Relaxed structures from a DFT study of interstitial Fe in AlAs (F-43m)

They can include metastable forms and reference structures, such as a clean host or a free molecule. Learned potentials proposed many of the starting structures, and made any amorphous part.

A periodic cell (Al27As27Fe, charge +2, atomic moments summing to 3.6 μB), relaxed in r2SCAN:
55
Lattice="-8.5181 0 8.5181 0 8.5181 8.5181 -8.5181 8.5181 0" pbc="T T T"
Al -0.009 0.006 0.015
Al -2.83 2.826 0.013
Al -5.711 5.709 0.011
Al -2.826 0.037 2.829
Al -0.015 2.824 2.832
Al -8.527 5.71 2.829
Al -5.711 8.513 2.831
Al -5.685 2.861 2.857
Al -2.856 5.681 2.858
As -4.271 4.274 4.273
As -7.109 7.102 4.278
As -9.949 9.961 4.283
Al -5.713 0.038 5.715
Al -8.53 2.824 5.713
Al -2.855 2.862 5.689
Al -5.686 5.682 5.689
Al -0.013 5.712 5.716
Al -8.536 8.521 5.661
Al -2.827 8.515 5.714
Al -11.3 5.799 5.753
Al -5.794 11.258 5.784
As -7.106 4.271 7.108
As -4.275 7.103 7.111
As -12.78 9.961 7.112
As -9.95 12.788 7.11
As -9.903 7.14 7.159
As -7.159 9.888 7.165
Al -5.711 2.824 8.53
Al -8.527 5.647 8.534
Al -2.826 5.711 8.53
Al -11.403 8.52 8.524
Al -5.656 8.519 8.541
Al -8.529 11.398 8.531
As -7.15 7.138 9.91
As -15.632 9.94 9.949
As -9.894 9.885 9.898
As -9.954 4.272 9.955
As -12.783 7.101 9.951
As -4.278 9.962 9.95
As -12.777 12.777 9.987
As -7.106 12.787 9.951
As -9.948 15.64 9.951
Al -5.751 5.787 11.313
Al -11.268 11.255 11.27
Al -8.519 8.518 11.404
As -9.95 7.102 12.785
As -12.788 9.972 12.789
As -7.11 9.962 12.781
As -15.598 12.779 12.799
Fe -12.791 12.774 12.783
As -9.985 12.779 12.78
As -12.787 15.646 12.791
As -9.944 9.938 15.636
As -12.796 12.78 15.586
As -15.627 15.64 15.63

A periodic cell (Al27As27Fe, charge +4), relaxed in r2SCAN:
55
Lattice="-8.5181 0 8.5181 0 8.5181 8.5181 -8.5181 8.5181 0" pbc="T T T"
Al -2.769 2.808 0.048
Al -0.065 0.087 0.086
Al -5.674 5.669 0.173
Al -2.753 0.084 2.735
Al -0.048 2.806 2.761
Al -5.66 2.825 2.861
Al -8.48 5.665 2.876
Al -2.85 5.653 2.862
Al -5.669 8.494 2.877
As -4.254 4.235 4.262
As -7.077 7.08 4.27
As -9.914 9.929 4.275
Al -5.669 0.054 5.669
Al -8.48 2.823 5.677
Al -2.849 2.827 5.661
Al -11.213 5.677 5.657
Al -5.663 5.657 5.671
Al -0.128 5.677 5.675
Al -8.485 8.494 5.664
Al -2.848 8.498 5.675
Al -5.672 11.271 5.663
As -7.078 4.238 7.078
As -9.909 7.102 7.107
As -4.252 7.083 7.074
As -12.745 9.894 7.104
As -7.102 9.936 7.095
As -9.942 12.733 7.107
Al -5.672 2.826 8.476
Al -8.484 5.655 8.475
Al -2.855 5.667 8.473
Al -11.327 8.5 8.536
Al -5.66 8.499 8.466
Al -8.512 11.341 8.523
As -9.926 4.299 9.928
As -7.114 7.117 9.883
As -15.558 9.93 9.949
As -9.928 9.932 9.925
As -4.285 9.935 9.911
As -12.743 12.729 9.895
As -9.922 15.54 9.931
As -12.74 7.111 9.974
As -7.112 12.729 9.97
Al -5.67 5.67 11.17
Al -8.527 8.506 11.317
Al -11.337 11.339 11.336
As -9.945 7.106 12.747
As -12.768 15.504 12.747
As -12.748 9.937 12.763
As -7.105 9.892 12.751
As -9.911 12.729 12.757
As -15.558 12.824 12.785
Fe -14.168 14.222 14.184
As -9.932 9.927 15.583
As -12.812 12.825 15.598
As -15.588 15.493 15.621

A periodic cell (Al27As27Fe, charge +4, atomic moments summing to 3.6 μB), relaxed in r2SCAN:
55
Lattice="-8.5181 0 8.5181 0 8.5181 8.5181 -8.5181 8.5181 0" pbc="T T T"
Al -0.068 0.073 0.07
Al -2.775 2.783 0.065
Al -5.681 5.686 0.13
Al -2.77 0.074 2.772
Al -0.062 2.783 2.778
Al -5.671 2.855 2.854
Al -8.501 5.682 2.858
Al -2.856 5.673 2.859
Al -5.684 8.501 2.862
As -4.26 4.247 4.266
As -7.091 7.077 4.268
As -9.93 9.928 4.293
Al -5.679 0.137 5.679
Al -8.504 2.854 5.685
Al -2.849 2.853 5.678
Al -11.23 5.686 5.676
Al -5.676 5.673 5.683
Al -0.128 5.687 5.682
Al -8.496 8.502 5.676
Al -2.858 8.504 5.687
Al -5.678 11.24 5.68
As -7.092 4.246 7.097
As -9.92 7.11 7.122
As -4.261 7.079 7.096
As -12.754 9.944 7.122
As -7.113 9.918 7.117
As -9.947 12.751 7.117
Al -5.681 2.852 8.508
Al -8.499 5.673 8.501
Al -2.852 5.681 8.505
Al -11.346 8.53 8.531
Al -5.669 8.504 8.499
Al -8.522 11.354 8.527
As -9.936 4.282 9.939
As -7.12 7.113 9.919
As -15.585 9.928 9.946
As -9.938 9.937 9.938
As -4.287 9.93 9.934
As -12.759 12.75 9.926
As -9.935 15.575 9.941
As -12.754 7.111 9.957
As -7.113 12.75 9.953
Al -5.676 5.687 11.228
Al -8.529 8.532 11.346
Al -11.35 11.354 11.352
As -9.955 7.113 12.755
As -12.759 9.917 12.762
As -7.121 9.947 12.753
As -15.608 12.771 12.786
As -9.924 12.75 12.762
As -12.781 15.601 12.784
Fe -14.194 14.193 14.199
As -9.941 9.93 15.588
As -12.781 12.77 15.613
As -15.61 15.6 15.613

A periodic cell (Al27As27Fe, atomic moments summing to 2.1 μB), relaxed in r2SCAN:
55
Lattice="-8.5181 0 8.5181 0 8.5181 8.5181 -8.5181 8.5181 0" pbc="T T T"
Al 0 0.002 0.002
Al -2.838 5.673 2.842
Al -11.353 8.516 2.839
Al -5.685 8.515 2.836
Al -8.511 11.351 2.845
As -4.259 4.256 4.261
As -7.099 7.094 4.259
As -9.936 9.937 4.264
Al -11.339 5.703 5.702
Al -5.679 5.673 5.68
Al -14.199 8.517 5.685
Al -8.518 8.509 5.673
Al -2.834 8.515 5.686
Al -5.704 11.324 5.709
Al -11.354 11.355 5.682
Al -8.511 14.196 5.69
As -7.097 4.254 7.098
As -9.928 7.102 7.112
As -4.257 7.094 7.099
As -12.774 9.938 7.1
As -7.106 9.919 7.111
As -9.934 12.774 7.103
Al -8.517 5.662 8.521
Al -11.367 8.51 8.52
Al -5.668 8.509 8.522
Al -14.195 11.351 8.523
Al -8.518 11.357 8.521
Al -2.841 11.352 8.517
Al -11.348 14.196 8.524
Al -5.688 14.197 8.517
As -9.938 4.254 9.943
As -12.778 7.094 9.942
As -7.108 7.102 9.931
As -15.618 9.939 9.938
As -9.929 9.92 9.932
As -4.261 9.938 9.94
As -12.774 12.784 9.938
As -7.102 12.775 9.938
As -9.935 15.625 9.936
Al -5.696 5.702 11.34
Al -11.333 11.326 11.333
Al -8.517 8.51 11.37
Al -5.681 11.355 11.358
Al -8.524 14.197 11.351
As -9.937 7.093 12.782
As -12.779 9.933 12.778
As -7.099 9.938 12.777
As -15.613 12.784 12.784
Fe -12.785 12.809 12.779
As -9.941 12.784 12.774
As -12.778 15.627 12.779
Al -8.524 11.352 14.196
As -9.938 9.939 15.619
As -12.783 12.784 15.619
As -15.618 15.624 15.621

A periodic cell (Al27As27Fe, atomic moments summing to 3.2 μB), relaxed in r2SCAN:
55
Lattice="-8.5181 0 8.5181 0 8.5181 8.5181 -8.5181 8.5181 0" pbc="T T T"
Al -2.84 2.837 0.007
Al -5.69 5.686 0.009
Al -2.835 0.009 2.836
Al -5.677 2.837 2.843
Al -8.505 5.688 2.828
Al -2.84 5.682 2.843
Al -8.523 11.354 2.843
As -4.259 4.264 4.261
As -7.094 7.107 4.261
As -9.938 9.938 4.264
Al -5.681 0.009 5.684
Al -8.509 2.837 5.679
Al -2.841 2.837 5.68
Al -11.335 5.694 5.697
Al -5.677 5.683 5.68
Al -8.536 8.499 5.667
Al -8.524 14.203 5.693
Al -5.769 11.296 5.776
As -7.098 4.265 7.1
As -9.934 7.09 7.106
As -4.261 7.109 7.098
As -12.773 9.936 7.101
As -7.148 9.876 7.147
As -9.937 12.775 7.1
Al -8.517 0.009 8.52
Al -5.676 2.837 8.511
Al -8.518 5.659 8.521
Al -2.826 5.688 8.509
Al -11.369 8.503 8.507
Al -5.666 8.498 8.538
Al -8.522 11.356 8.523
As -9.938 4.263 9.94
As -12.776 7.106 9.942
As -7.105 7.088 9.94
As -15.614 9.95 9.939
As -9.9 9.886 9.905
As -4.263 9.937 9.937
As -12.756 12.771 9.921
As -7.098 12.774 9.938
As -9.933 15.627 9.936
Al -5.694 5.694 11.339
Al -11.276 11.317 11.279
Al -14.192 8.529 11.362
Al -8.505 8.502 11.375
As -9.94 7.105 12.78
As -7.098 9.937 12.776
As -12.779 9.994 12.781
As -15.626 12.764 12.804
Fe -12.785 12.759 12.784
As -9.92 12.772 12.758
As -12.775 15.645 12.779
Al -11.36 8.53 14.196
As -9.937 9.95 15.617
As -12.8 12.768 15.626
As -15.619 15.628 15.621

A periodic cell (Al27As27Fe, charge -2, atomic moments summing to 1.8 μB), relaxed in r2SCAN:
55
Lattice="-8.5181 0 8.5181 0 8.5181 8.5181 -8.5181 8.5181 0" pbc="T T T"
Al -5.665 5.663 0.042
As -4.224 4.227 4.228
As -7.077 7.064 4.228
As -9.894 9.913 4.232
Al -5.623 11.219 5.609
Al -5.652 0.024 5.652
Al -5.65 5.645 5.656
Al -0.04 5.663 5.664
Al -8.496 8.47 5.677
Al -11.326 11.322 5.666
As -7.074 4.226 7.079
As -9.944 7.053 7.061
As -4.226 7.066 7.084
As -12.731 9.9 7.093
As -7.079 9.899 7.086
As -9.901 12.73 7.093
Al -8.483 5.675 8.491
Al -11.228 8.547 8.544
Al -5.673 8.468 8.507
Al -8.544 11.228 8.546
Al -14.14 11.333 8.486
Al -11.321 14.145 8.48
As -12.711 12.734 9.836
As -9.903 4.232 9.903
As -12.724 7.1 9.898
As -15.572 9.913 9.909
As -4.227 9.914 9.898
As -7.09 12.727 9.902
As -9.893 15.584 9.895
As -7.056 7.051 9.957
As -10.012 10.019 10.01
Al -8.546 8.549 11.23
Al -11.326 5.664 11.327
Al -14.162 8.46 11.326
Al -16.993 11.329 11.333
Al -5.661 11.323 11.329
Al -14.082 14.132 11.304
Al -8.469 14.149 11.319
Al -11.304 17.016 11.309
Al -12.148 12.112 12.16
As -9.901 7.101 12.727
As -7.093 9.901 12.731
As -9.824 12.739 12.71
As -12.74 15.736 12.748
As -12.757 9.795 12.75
As -15.699 12.752 12.814
Fe -13.527 13.498 13.543
Al -8.481 11.336 14.144
Al -11.281 14.141 14.076
Al -11.33 8.465 14.163
As -9.913 9.918 15.571
As -15.582 15.588 15.581
As -12.818 12.766 15.69
Al -11.337 11.336 16.992
Al -17 17.014 16.997

A periodic cell (Al27As27Fe, charge -4), relaxed in r2SCAN:
55
Lattice="-8.5181 0 8.5181 0 8.5181 8.5181 -8.5181 8.5181 0" pbc="T T T"
Al -5.646 5.639 0.031
As -4.231 4.225 4.238
As -7.076 7.079 4.231
As -9.905 9.909 4.216
Al -0.033 5.645 5.647
Al -5.653 5.649 5.663
Al -8.495 8.499 5.675
Al -11.338 11.289 5.662
As -9.934 7.06 7.048
As -7.08 4.215 7.08
As -4.226 7.084 7.084
As -12.757 9.863 7.078
As -7.053 9.951 7.06
As -9.913 12.725 7.082
Al -8.499 5.669 8.501
Al -11.237 8.535 8.535
Al -5.668 8.499 8.507
Al -8.537 11.237 8.541
Al -14.139 11.307 8.487
Al -11.323 14.147 8.477
Al -8.503 16.997 8.502
As -12.713 12.728 9.81
As -9.907 4.217 9.914
As -12.73 7.103 9.905
As -7.048 7.056 9.938
As -15.586 9.919 9.921
As -4.208 9.907 9.918
As -7.078 12.722 9.918
As -9.902 15.58 9.909
As -9.994 9.998 9.991
Al -8.537 8.537 11.237
Al -11.325 5.654 11.327
Al -14.147 8.482 11.336
Al -5.653 11.288 11.345
Al -14.097 14.11 11.297
Al -8.468 14.146 11.327
Al -11.332 16.962 11.346
Al -16.973 11.356 11.372
Al -12.169 12.172 12.171
As -9.909 7.107 12.732
As -9.814 12.741 12.717
As -12.759 15.697 12.733
As -12.769 9.833 12.762
As -7.084 9.869 12.758
As -15.687 12.821 12.76
Fe -13.467 13.512 13.476
Al -11.338 8.489 14.149
Al -14.117 11.345 14.121
Al -8.493 11.312 14.14
Al -11.299 14.12 14.101
Al -14.165 16.951 14.161
As -9.922 9.923 15.586
As -15.611 15.565 15.612
As -12.759 12.812 15.69
Al -11.367 11.355 16.984

A periodic cell (Al27As27Fe, charge -3, atomic moments summing to 1 μB), relaxed in r2SCAN:
55
Lattice="-8.5181 0 8.5181 0 8.5181 8.5181 -8.5181 8.5181 0" pbc="T T T"
Al -5.636 5.647 0.025
As -4.227 4.225 4.234
As -7.075 7.074 4.231
As -9.91 9.892 4.225
Al -5.642 0.007 5.638
Al -0.024 5.65 5.634
Al -5.655 5.649 5.662
Al -8.497 8.485 5.685
Al -11.323 11.309 5.665
As -7.082 4.227 7.084
As -9.943 7.052 7.056
As -4.229 7.079 7.083
As -12.737 9.894 7.094
As -7.066 9.934 7.068
As -9.896 12.732 7.08
Al -8.501 5.673 8.507
Al -11.223 8.542 8.541
Al -5.68 8.49 8.507
Al -8.539 11.232 8.541
Al -14.139 11.335 8.49
Al -11.322 14.145 8.468
As -12.709 12.741 9.821
As -9.909 4.207 9.919
As -12.723 7.102 9.902
As -7.053 7.052 9.946
As -15.573 9.909 9.911
As -4.217 9.893 9.92
As -7.078 12.729 9.899
As -9.892 15.575 9.896
As -10.006 10.019 10.003
Al -8.542 8.544 11.222
Al -11.322 5.657 11.325
Al -14.149 8.474 11.338
Al -5.659 11.311 11.33
Al -14.109 14.107 11.311
Al -8.462 14.145 11.324
Al -11.33 16.963 11.341
Al -16.987 11.323 11.356
Al -12.167 12.155 12.168
As -9.904 7.107 12.725
As -7.097 9.898 12.736
As -15.702 12.79 12.739
As -9.825 12.752 12.714
As -12.769 9.826 12.763
As -12.766 15.693 12.751
Fe -13.52 13.493 13.527
Al -14.132 11.307 14.139
Al -8.491 11.34 14.141
Al -11.312 14.108 14.118
Al -11.341 8.481 14.151
As -9.912 9.914 15.575
As -15.576 15.574 15.576
As -12.746 12.781 15.708
Al -11.349 11.328 16.997
Al -16.996 17.002 16.995

A periodic cell (Al27As27Fe, charge -1, atomic moments summing to 1.3 μB), relaxed in r2SCAN:
55
Lattice="-8.5181 0 8.5181 0 8.5181 8.5181 -8.5181 8.5181 0" pbc="T T T"
Al -5.651 5.652 0.018
As -4.222 4.226 4.227
As -7.074 7.057 4.227
As -9.892 9.908 4.232
Al -5.644 0.032 5.645
Al -11.259 5.68 5.609
Al -5.648 5.64 5.654
Al -0.02 5.652 5.651
Al -8.493 8.465 5.671
Al -5.672 11.189 5.656
Al -11.322 11.327 5.659
As -7.073 4.228 7.078
As -9.934 7.087 7.097
As -4.225 7.059 7.082
As -12.722 9.907 7.089
As -7.109 9.886 7.116
As -9.893 12.728 7.087
Al -8.484 5.67 8.491
Al -5.667 8.464 8.504
Al -14.148 11.328 8.483
Al -11.317 14.143 8.482
Al -11.237 8.569 8.569
Al -8.564 11.236 8.566
As -9.9 4.227 9.902
As -12.721 7.087 9.896
As -7.095 7.088 9.944
As -15.566 9.893 9.893
As -4.226 9.909 9.898
As -7.082 12.725 9.893
As -12.758 12.767 9.861
As -9.877 15.573 9.881
As -10.046 10.055 10.041
Al -8.573 8.573 11.238
Al -11.325 5.655 11.327
Al -5.619 5.675 11.281
Al -14.162 8.456 11.322
Al -16.995 11.297 11.302
Al -5.655 11.329 11.326
Al -8.471 14.145 11.317
Al -11.276 17.014 11.283
Al -12.143 12.109 12.152
As -9.899 7.09 12.724
As -7.089 9.908 12.723
As -12.724 15.71 12.731
As -12.779 9.818 12.775
As -15.663 12.72 12.783
As -9.85 12.767 12.753
Fe -13.545 13.524 13.558
Al -11.325 8.46 14.166
Al -8.478 11.33 14.152
As -9.896 9.899 15.568
As -15.557 15.572 15.555
As -12.785 12.73 15.654
Al -11.306 11.304 16.998
Al -16.981 16.995 16.978

A periodic cell (Al27As27Fe, charge -1, atomic moments summing to 2.4 μB), relaxed in r2SCAN:
55
Lattice="-8.5181 0 8.5181 0 8.5181 8.5181 -8.5181 8.5181 0" pbc="T T T"
Al -0.001 0.003 0.001
Al -5.68 5.677 0.006
Al -8.515 5.675 2.84
Al -2.837 5.679 2.841
Al -11.362 8.514 2.846
Al -5.671 8.509 2.848
Al -8.513 11.358 2.854
As -4.258 4.261 4.262
As -7.102 7.1 4.263
As -9.936 9.935 4.26
Al -11.35 5.68 5.691
Al -5.68 5.679 5.683
Al -14.191 8.514 5.677
Al -8.521 8.513 5.679
Al -2.849 8.51 5.673
Al -11.356 11.35 5.682
Al -5.688 11.334 5.698
Al -8.52 14.192 5.683
As -7.101 4.254 7.103
As -9.935 7.095 7.101
As -4.262 7.102 7.104
As -12.777 9.934 7.102
As -7.108 9.925 7.111
As -9.936 12.776 7.102
Al -8.517 5.665 8.522
Al -11.358 8.513 8.516
Al -5.675 8.512 8.526
Al -8.518 11.348 8.521
Al -14.185 11.357 8.524
Al -2.851 11.359 8.516
Al -11.356 14.194 8.517
As -9.935 4.254 9.938
As -12.773 7.101 9.936
As -7.097 7.093 9.944
As -15.612 9.94 9.944
As -9.927 9.926 9.932
As -4.258 9.935 9.938
As -12.765 12.782 9.922
As -7.1 12.776 9.939
As -9.935 15.622 9.937
Al -11.348 11.336 11.345
Al -5.684 5.678 11.352
Al -8.513 8.513 11.364
Al -5.679 11.351 11.36
As -9.934 7.101 12.778
As -12.779 9.931 12.777
As -7.1 9.936 12.782
As -15.63 12.78 12.794
Fe -12.782 12.805 12.778
As -9.927 12.784 12.763
As -12.776 15.634 12.78
Al -8.523 11.36 14.187
As -9.944 9.942 15.612
As -12.791 12.785 15.633
As -15.62 15.622 15.621

A periodic cell (Al27As27Fe, charge +1, atomic moments summing to 2.9 μB), relaxed in r2SCAN:
55
Lattice="-8.5181 0 8.5181 0 8.5181 8.5181 -8.5181 8.5181 0" pbc="T T T"
Al -0.014 0.018 0.018
Al -2.843 2.837 0.029
Al -5.71 5.706 0.025
Al -2.84 0.015 2.843
Al -0.027 2.836 2.846
Al -8.531 5.699 2.837
Al -5.701 8.544 2.844
Al -5.69 2.852 2.857
Al -2.857 5.691 2.861
As -4.272 4.27 4.274
As -7.104 7.109 4.268
As -9.954 9.947 4.28
Al -5.707 0.012 5.709
Al -8.529 2.836 5.702
Al -2.854 2.852 5.692
Al -11.341 5.734 5.745
Al -5.686 5.689 5.689
Al -0.021 5.705 5.713
Al -8.53 8.518 5.669
Al -2.841 8.544 5.704
Al -5.761 11.341 5.763
As -7.105 4.271 7.107
As -9.922 7.114 7.126
As -4.265 7.108 7.107
As -12.785 9.949 7.111
As -7.123 9.906 7.127
As -9.95 12.784 7.115
Al -5.698 2.836 8.532
Al -8.53 5.66 8.531
Al -11.39 8.506 8.515
Al -5.665 8.518 8.533
Al -8.515 11.374 8.517
Al -11.353 14.216 8.535
As -7.126 7.117 9.921
As -9.891 9.879 9.893
As -9.946 15.637 9.949
As -9.956 4.276 9.959
As -12.791 7.114 9.96
As -4.277 9.949 9.957
As -15.636 9.958 9.951
As -12.772 12.773 9.975
As -7.113 12.783 9.952
Al -5.746 5.737 11.341
Al -11.258 11.276 11.264
Al -8.513 8.506 11.393
As -9.957 7.114 12.794
As -7.109 9.949 12.787
As -12.776 10.001 12.779
As -15.641 12.789 12.795
Fe -12.774 12.792 12.769
As -9.97 12.774 12.774
As -12.789 15.634 12.79
As -9.948 9.957 15.64
As -12.795 12.789 15.643
As -15.638 15.637 15.64

A periodic cell (Al27As27Fe, charge +3, atomic moments summing to 1.5 μB), relaxed in r2SCAN:
55
Lattice="-8.5181 0 8.5181 0 8.5181 8.5181 -8.5181 8.5181 0" pbc="T T T"
Al -2.793 2.82 0.031
Al -0.059 0.074 0.052
Al -5.676 5.676 0.099
Al -2.764 0.073 2.762
Al -0.033 2.812 2.782
Al -8.49 5.67 2.844
Al -5.665 8.492 2.846
Al -5.664 2.825 2.851
Al -2.84 5.66 2.851
As -4.25 4.234 4.255
As -7.075 7.072 4.253
As -9.91 9.928 4.278
Al -5.673 0.021 5.668
Al -8.49 2.828 5.672
Al -2.844 2.828 5.669
Al -11.239 5.672 5.659
Al -5.664 5.658 5.67
Al -0.096 5.679 5.68
Al -8.484 8.489 5.666
Al -2.845 8.496 5.676
Al -5.665 11.26 5.671
As -7.08 4.234 7.083
As -9.911 7.094 7.1
As -4.252 7.073 7.085
As -12.757 9.899 7.094
As -7.095 9.91 7.098
As -9.94 12.737 7.108
Al -5.668 2.825 8.488
Al -8.49 5.66 8.488
Al -2.84 5.673 8.497
Al -11.334 8.505 8.518
Al -5.662 8.494 8.492
Al -8.506 11.337 8.514
As -9.925 4.277 9.927
As -12.746 7.091 9.945
As -7.105 7.097 9.909
As -15.579 9.928 9.941
As -9.926 9.922 9.927
As -4.27 9.932 9.915
As -12.751 12.738 9.912
As -7.098 12.735 9.948
As -9.924 15.577 9.931
Al -5.66 5.68 11.237
Al -8.517 8.508 11.338
Al -11.342 11.338 11.344
As -9.907 12.735 12.75
As -12.718 15.575 12.729
As -9.941 7.099 12.756
As -12.755 9.911 12.758
As -7.096 9.903 12.762
As -15.585 12.77 12.791
Fe -14.191 14.27 14.182
As -9.942 9.936 15.585
As -12.782 12.772 15.585
As -15.642 15.576 15.664

A periodic cell (Al27As27Fe, charge +3, atomic moments summing to 3.1 μB), relaxed in r2SCAN:
55
Lattice="-8.5181 0 8.5181 0 8.5181 8.5181 -8.5181 8.5181 0" pbc="T T T"
Al -0.009 0.013 0.015
Al -2.835 2.836 0.006
Al -5.714 5.714 0.008
Al -2.827 0.04 2.83
Al -0.016 2.834 2.836
Al -8.529 5.715 2.826
Al -5.71 8.527 2.833
Al -5.689 2.87 2.854
Al -2.856 5.693 2.856
As -4.272 4.267 4.272
As -7.11 7.097 4.273
As -9.95 9.955 4.283
Al -5.713 0.04 5.716
Al -8.531 2.834 5.709
Al -2.853 2.869 5.691
Al -5.687 5.694 5.688
Al -0.015 5.714 5.717
Al -8.537 8.526 5.661
Al -2.831 8.53 5.71
Al -11.3 5.805 5.751
Al -5.807 11.261 5.787
As -7.106 4.265 7.108
As -4.27 7.096 7.11
As -12.78 9.956 7.112
As -9.949 12.783 7.113
As -9.902 7.133 7.16
As -7.16 9.876 7.169
Al -5.708 2.834 8.533
Al -8.524 5.658 8.538
Al -2.825 5.713 8.532
Al -11.403 8.524 8.523
Al -5.653 8.523 8.543
Al -8.529 11.397 8.531
As -7.141 7.128 9.916
As -15.634 9.939 9.948
As -9.89 9.872 9.896
As -7.109 12.784 9.948
As -9.947 15.637 9.949
As -9.957 4.265 9.954
As -12.789 7.096 9.95
As -4.278 9.957 9.952
As -12.774 12.771 9.989
Al -5.744 5.782 11.324
Al -11.259 11.259 11.259
Al -8.516 8.52 11.404
As -9.952 7.097 12.788
As -12.788 9.977 12.787
As -7.109 9.956 12.782
As -15.601 12.774 12.802
Fe -12.782 12.751 12.792
As -9.986 12.775 12.778
As -12.785 15.643 12.794
As -9.943 9.936 15.636
As -12.8 12.776 15.581
As -15.631 15.636 15.629

A periodic cell (Al27As27Fe, charge +2, atomic moments summing to 3.5 μB), relaxed in r2SCAN:
55
Lattice="-8.5181 0 8.5181 0 8.5181 8.5181 -8.5181 8.5181 0" pbc="T T T"
Al -2.799 2.802 0.017
Al -8.487 8.488 0.016
Al -5.55 2.807 2.846
Al -2.798 5.631 2.839
Al -8.497 5.724 2.839
Al -11.321 8.488 2.848
Al -5.665 8.489 2.84
Al -8.491 11.316 2.845
As -4.216 4.242 4.28
As -7.059 7.064 4.276
As -9.908 9.902 4.259
Al -5.643 5.646 5.692
Al -11.397 5.705 5.741
Al -14.13 8.457 5.724
Al -8.495 8.489 5.67
Al -2.814 8.475 5.689
Al -11.317 11.313 5.669
Al -5.669 11.322 5.667
Al -8.488 14.15 5.671
Al -8.492 2.809 5.79
As -7.055 4.243 7.121
As -9.89 7.063 7.104
As -4.237 7.072 7.101
As -12.753 9.931 7.102
As -7.061 9.888 7.094
As -9.931 12.761 7.088
Al -8.495 11.334 8.426
Al -8.499 5.628 8.54
Al -14.118 5.706 8.456
Al -11.387 8.441 8.465
Al -5.65 8.476 8.522
Al -14.184 11.315 8.539
Al -11.341 14.171 8.511
As -9.909 4.216 9.948
As -7.061 7.05 9.931
As -15.595 9.901 9.946
As -9.915 9.876 9.943
As -4.22 9.887 9.93
As -7.036 12.737 9.93
As -12.763 12.762 9.924
As -9.928 15.589 9.927
As -12.75 7.064 9.963
Fe -8.524 11.36 11.328
Al -8.49 8.385 11.365
Al -11.428 11.337 11.364
Al -14.183 14.149 11.367
As -9.924 7.052 12.796
As -12.76 9.887 12.794
As -7.079 9.903 12.778
As -15.596 12.74 12.777
As -9.924 12.738 12.82
As -12.759 15.587 12.762
As -9.923 9.885 15.635
As -12.754 12.713 15.621
As -15.61 15.589 15.611

A periodic cell (Al27As27Fe, charge +1, atomic moments summing to 2.9 μB), relaxed in r2SCAN:
55
Lattice="-8.5181 0 8.5181 0 8.5181 8.5181 -8.5181 8.5181 0" pbc="T T T"
Al -2.869 2.86 0.033
Al -8.464 5.761 2.747
As -4.252 4.255 4.22
As -7.074 7.124 4.23
As -9.934 9.936 4.225
Al -2.833 2.835 5.64
Al -8.44 2.858 5.61
Al -5.662 5.674 5.631
Al -2.843 8.438 5.641
Al -8.523 8.516 5.644
Al -5.744 11.373 5.676
As -7.076 4.27 7.064
As -9.929 7.079 7.057
As -4.262 7.082 7.079
As -12.764 9.935 7.057
As -7.109 9.922 7.081
As -9.933 12.769 7.062
Al -8.498 0.007 8.502
Al -5.653 2.84 8.469
Al -8.505 5.676 8.48
Al -2.827 5.661 8.479
Al -14.24 5.76 8.514
Al -11.343 8.513 8.465
Al -5.679 8.507 8.488
Al -8.518 11.358 8.488
As -9.929 4.274 9.908
As -12.758 7.118 9.909
As -7.086 7.085 9.904
As -9.92 9.917 9.897
As -4.268 9.922 9.914
As -15.617 9.974 9.893
As -12.768 12.777 9.902
As -7.089 12.787 9.894
As -9.951 15.641 9.883
Al -8.527 2.843 11.332
Al -11.358 5.674 11.328
Al -5.666 5.672 11.322
Al -14.222 8.52 11.277
Al -8.501 8.504 11.315
Al -2.838 8.517 11.336
Al -11.307 11.376 11.278
Al -5.674 11.363 11.32
As -9.923 7.09 12.732
As -7.076 9.919 12.727
As -15.62 12.787 12.736
As -9.857 12.814 12.681
As -12.764 15.598 12.744
As -12.779 9.928 12.751
Fe -11.387 11.404 14.126
Al -8.523 5.668 14.165
Al -5.654 8.514 14.156
Al -11.342 14.18 14.156
As -9.947 9.959 15.559
As -12.826 12.803 15.64
As -15.635 15.645 15.56

A periodic cell (Al27As27Fe, charge +1, atomic moments summing to 2.8 μB), relaxed in r2SCAN:
55
Lattice="-8.5181 0 8.5181 0 8.5181 8.5181 -8.5181 8.5181 0" pbc="T T T"
Al -2.834 0.033 2.839
Al -5.642 2.861 2.836
Al -8.484 5.715 2.842
As -4.241 4.286 4.268
As -7.069 7.141 4.25
As -9.917 9.956 4.256
Al -8.516 2.868 5.663
Al -2.815 2.863 5.654
Al -5.656 5.72 5.669
Al -8.494 8.542 5.671
As -12.803 9.808 7.034
As -7.077 4.287 7.066
As -9.907 7.096 7.065
As -4.234 7.137 7.087
As -7.072 9.964 7.086
As -9.89 12.828 7.118
Fe -11.637 11.376 8.319
Al -8.516 0.038 8.491
Al -11.352 2.862 8.493
Al -5.706 2.881 8.514
Al -14.184 5.692 8.494
Al -8.509 5.677 8.492
Al -2.803 5.782 8.539
Al -11.342 8.442 8.498
Al -5.651 8.55 8.508
Al -8.435 11.395 8.517
As -9.934 4.278 9.913
As -12.777 7.098 9.935
As -7.111 7.135 9.893
As -15.61 9.961 9.917
As -9.946 9.989 9.885
As -4.239 9.967 9.929
As -7.059 12.813 9.954
As -12.78 12.878 9.966
As -9.895 15.675 9.96
Al -8.526 2.853 11.327
Al -11.351 5.68 11.339
Al -14.184 8.547 11.331
Al -8.52 8.528 11.334
Al -5.749 5.741 11.37
Al -11.348 11.403 11.368
As -9.952 7.129 12.747
As -12.774 9.975 12.749
As -7.12 9.977 12.732
As -15.637 12.788 12.758
As -9.917 12.818 12.761
As -12.78 15.629 12.75
Al -8.509 5.731 14.141
Al -5.768 8.477 14.1
Al -11.352 8.56 14.173
Al -14.189 11.388 14.176
Al -11.359 14.212 14.178
As -9.932 9.971 15.59
As -12.773 12.799 15.593
As -15.629 15.626 15.607
